Relaxed structures: Y2Pt3PdGa2

In Y2Pt3PdGa2, every Ga atom was replaced by Al, Si or Zn. Each began in the structure of Y2Pt3PdGa2, and the atoms and the lattice relaxed within its symmetry.

Y2Pt3PdGa2 (P3m1), relaxed in AM05 (VASP):
{"group": "P3m1", "cell": {"a": 4.329, "c": 8.965}, "sites": [["Ga", "1c", "2/3", "1/3", 0.25], ["Ga", "1c", "2/3", "1/3", 0.7557], ["Pd", "1a", 0, 0, 0.6665], ["Pt", "1a", 0, 0, 0.3337], ["Pt", "1b", "1/3", "2/3", 0.1661], ["Pt", "1b", "1/3", "2/3", 0.8286], ["Y", "1a", 0, 0, 0.9996], ["Y", "1b", "1/3", "2/3", 0.4972]]}

Y2Pt3PdAl2 (P3m1), relaxed in AM05 (VASP):
{"group": "P3m1", "cell": {"a": 4.305, "c": 9.067}, "sites": [["Al", "1c", "2/3", "1/3", 0.2502], ["Al", "1c", "2/3", "1/3", 0.7559], ["Pd", "1a", 0, 0, 0.6666], ["Pt", "1a", 0, 0, 0.3328], ["Pt", "1b", "1/3", "2/3", 0.1671], ["Pt", "1b", "1/3", "2/3", 0.8276], ["Y", "1a", 0, 0, 0.9999], ["Y", "1b", "1/3", "2/3", 0.4973]]}

Y2Pt3PdSi2 (P3m1), relaxed in PBEsol (our DFT code):
{"group": "P3m1", "cell": {"a": 4.228, "c": 9.13}, "sites": [["Pd", "1a", 0, 0, 0.6696], ["Pt", "1a", 0, 0, 0.3287], ["Pt", "1b", "1/3", "2/3", 0.1708], ["Pt", "1b", "1/3", "2/3", 0.8233], ["Si", "1c", "2/3", "1/3", 0.2504], ["Si", "1c", "2/3", "1/3", 0.7592], ["Y", "1a", 0, 0, 0.9982], ["Y", "1b", "1/3", "2/3", 0.4972]]}

Y2Pt3PdSi2 (P3m1), relaxed in AM05 (VASP):
{"group": "P3m1", "cell": {"a": 4.222, "c": 9.116}, "sites": [["Pd", "1a", 0, 0, 0.6702], ["Pt", "1a", 0, 0, 0.328], ["Pt", "1b", "1/3", "2/3", 0.1712], ["Pt", "1b", "1/3", "2/3", 0.8231], ["Si", "1c", "2/3", "1/3", 0.2505], ["Si", "1c", "2/3", "1/3", 0.7592], ["Y", "1a", 0, 0, 0.9983], ["Y", "1b", "1/3", "2/3", 0.497]]}

Y2Pt3PdZn2 (P3m1), relaxed in AM05 (VASP):
{"group": "P3m1", "cell": {"a": 4.344, "c": 8.854}, "sites": [["Pd", "1a", 0, 0, 0.6668], ["Pt", "1a", 0, 0, 0.334], ["Pt", "1b", "1/3", "2/3", 0.1657], ["Pt", "1b", "1/3", "2/3", 0.8293], ["Y", "1a", 0, 0, 0.0001], ["Y", "1b", "1/3", "2/3", 0.4971], ["Zn", "1c", "2/3", "1/3", 0.2502], ["Zn", "1c", "2/3", "1/3", 0.7541]]}

Y2Pt3PdSi2 (P3m1), held on the lattice of Y2Pt3PdGa2, relaxed in r2SCAN (our DFT code):
{"group": "P3m1", "cell": {"a": 4.349, "c": 9.111}, "sites": [["Pd", "1a", 0, 0, 0.6719], ["Pt", "1a", 0, 0, 0.3266], ["Pt", "1b", "1/3", "2/3", 0.1728], ["Pt", "1b", "1/3", "2/3", 0.8213], ["Si", "1c", "2/3", "1/3", 0.2504], ["Si", "1c", "2/3", "1/3", 0.7602], ["Y", "1a", 0, 0, 0.9982], ["Y", "1b", "1/3", "2/3", 0.496]]}

Y2Pt3PdSi2 (P3m1), held on the lattice of Y2Pt3PdGa2, relaxed in PBEsol (our DFT code):
{"group": "P3m1", "cell": {"a": 4.331, "c": 8.981}, "sites": [["Pd", "1a", 0, 0, 0.6707], ["Pt", "1a", 0, 0, 0.3275], ["Pt", "1b", "1/3", "2/3", 0.1711], ["Pt", "1b", "1/3", "2/3", 0.8233], ["Si", "1c", "2/3", "1/3", 0.2502], ["Si", "1c", "2/3", "1/3", 0.7594], ["Y", "1a", 0, 0, 0.9983], ["Y", "1b", "1/3", "2/3", 0.497]]}

Y2Pt3PdSi2 (P3m1), held on the lattice of Y2Pt3PdGa2, relaxed in AM05 (VASP):
{"group": "P3m1", "cell": {"a": 4.329, "c": 8.966}, "sites": [["Pd", "1a", 0, 0, 0.6712], ["Pt", "1a", 0, 0, 0.3268], ["Pt", "1b", "1/3", "2/3", 0.1715], ["Pt", "1b", "1/3", "2/3", 0.8231], ["Si", "1c", "2/3", "1/3", 0.2502], ["Si", "1c", "2/3", "1/3", 0.7595], ["Y", "1a", 0, 0, 0.9983], ["Y", "1b", "1/3", "2/3", 0.4969]]}
